Relaxed structures: Cu3VS4

In Cu3VS4, every V atom was replaced by As, Nb or Ta. Each began in the structure of Cu3VS4, and the atoms and the lattice relaxed within its symmetry.

Cu3AsS4 (P-43m), relaxed in PBE:
{"group": "P-43m", "cell": {"a": 5.737}, "sites": [["As", "1a", 0, 0, 0], ["Cu", "3d", 0, 0, 0.5], ["S", "4e", 0.2229, 0.2229, 0.7771]]}

Cu3NbS4 (P-43m), relaxed in PBE:
{"group": "P-43m", "cell": {"a": 5.541}, "sites": [["Cu", "3d", 0, 0, 0.5], ["Nb", "1a", 0, 0, 0], ["S", "4e", 0.2417, 0.2417, 0.7583]]}

Cu3TaS4 (P-43m), relaxed in r2SCAN+D3(BJ)-ATM:
{"group": "P-43m", "cell": {"a": 5.453}, "sites": [["Cu", "3d", 0, 0, 0.5], ["S", "4e", 0.2443, 0.2443, 0.7557], ["Ta", "1a", 0, 0, 0]]}

Cu3NbS4 (P-43m), held on the lattice of Cu3VS4, relaxed in PBE:
{"group": "P-43m", "cell": {"a": 5.433}, "sites": [["Cu", "3d", 0, 0, 0.5], ["Nb", "1a", 0, 0, 0], ["S", "4e", 0.2466, 0.2466, 0.7534]]}
